Ca2Au6In (Fm-3m)

This crystal was derived from Sr2Au6Sn (Fm-3m) by replacing Sn by In, then replacing Sr by Ca.

Structure relaxed by r2SCAN in the program VASP. Relaxed separately: PBEsol (GPAW) and the machine-learned potential PET-MAD-S 1.6.

Computing times, on virtual CPUs of a shared Intel Xeon server
Method | k-points | One run
r2SCAN (VASP) | 5×5×5 | not given
r2SCAN (GPAW) | 5×5×5 | 97 s on 6 CPUs
PBEsol (GPAW) | 5×5×5 | 59 s on 2 CPUs
MS2 (VASP) | 5×5×5 | not given
PET-MAD-S 1.6 | n/a | under 1 s on 1 CPU
One run is the wall time to compute the 9-atom cell from scratch, at fixed geometry with those k-points, plus any analysis of its bands, orbitals and charges, which differs between methods.

A machine-learned potential finds that this structure, once disturbed, distorts and gains at least 67 meV per atom. The density of states is a broadened average over interpolated bands, and can be 20% or more from the value at the Fermi level itself.

data_Ca2Au6In
_symmetry_space_group_name_H-M 'Fm-3m'
_symmetry_Int_Tables_number 225
_cell_length_a 9.347
_cell_length_b 9.347
_cell_length_c 9.347
_cell_angle_alpha 90
_cell_angle_beta 90
_cell_angle_gamma 90
loop_
_atom_site_label
_atom_site_fract_x
_atom_site_fract_y
_atom_site_fract_z
Ca1 0.25 0.25 0.25
In1 0 0 0
Au1 0 0 0.2846

At 0 K, PET-MAD-S 1.6 finds it unstable, with imaginary vibration in a supercell of 72 atoms (down to 26i cm⁻¹).

Property | Method and value
Formation energy (eV/atom) | r2SCAN gives −0.505, PBEsol gives −0.430, PET-MAD-S 1.6 gives −0.523
Volume per atom (Å³) | r2SCAN gives 22.68, PBEsol gives 22.17, PET-MAD-S 1.6 gives 22.70
Bulk modulus (GPa) | PET-MAD-S 1.6 gives 80
Density of states at E_F (states/eV per atom) | r2SCAN gives 0.24, PBEsol gives 0.28

It has no band gap in r2SCAN, and the states at the Fermi level are mainly Au p, Au d and Au s.